Ca2Ti2SnO8 (C2/m)

The starting structure is a calculated one from the Open Quantum Materials Database.

Structure relaxed by r2SCAN in the program VASP. Also run on that structure: the hybrid HSE06 (VASP). Relaxed separately: PBEsol (Quantum ESPRESSO) and the machine-learned potential SevenNet-0.

Computing times, on virtual CPUs of a shared AMD EPYC server
Method | k-points | One run
r2SCAN (VASP) | 5×5×6 | not given
r2SCAN (GPAW) | 5×5×6 | 17 min on 8 CPUs
PBEsol (Quantum ESPRESSO) | 5×5×6 | not given
HSE06 (VASP) | 3×3×3 | not given
SevenNet-0 | n/a | under 1 s on 1 CPU
One run is the wall time to compute the 13-atom cell from scratch, at fixed geometry with those k-points, plus any analysis of its bands, orbitals and charges, which differs between methods. Semilocal runs correct the energies, forces and stresses of HSE06 (VASP) for a coarse k-mesh, and a single run's time leaves them out.

The HSE06 k-mesh is coarse, which can put its gap about 0.05 eV off.

The crystal is monoclinic (C2/m). Its primitive cell in POSCAR format:
Ca2Ti2SnO8
1.0
5.643 -3.0526 0.0158
5.643 3.0526 0.0158
-1.9149 0 4.8916
O Ca Ti Sn
8 2 2 1
Direct
0.1005 0.1005 0.9162
0.8995 0.8995 0.0838
0.3988 0.3988 0.0525
0.6012 0.6012 0.9475
0.8795 0.333 0.3832
0.1205 0.667 0.6168
0.667 0.1205 0.6168
0.333 0.8795 0.3832
0.2757 0.2757 0.3323
0.7243 0.7243 0.6677
0.7315 0.2685 0
0.2685 0.7315 0
0 0 0.5

Ca has 6 O at 2.31 to 2.45 Å; Ti has 6 O at 1.90 to 2.13 Å; Sn has 6 O at 2.06 to 2.07 Å.

At 0 K, SevenNet-0 finds no imaginary vibration in a supercell of 26 atoms.

Property | Method and value
Band gap (eV) | r2SCAN gives 3.44, HSE06 gives 4.65, PBEsol gives 3.08
Formation energy (eV/atom) | r2SCAN gives −3.078, PBEsol gives −2.870, SevenNet-0 gives −2.834
Volume per atom (Å³) | r2SCAN gives 12.98, PBEsol gives 12.76, SevenNet-0 gives 13.24
Bulk modulus (GPa) | SevenNet-0 gives 114
Harmonic-mean hole mass (m_e) | r2SCAN gives 2.55

In r2SCAN the gap is indirect; the valence edge is mainly O p; the conduction edge is mainly Ti d.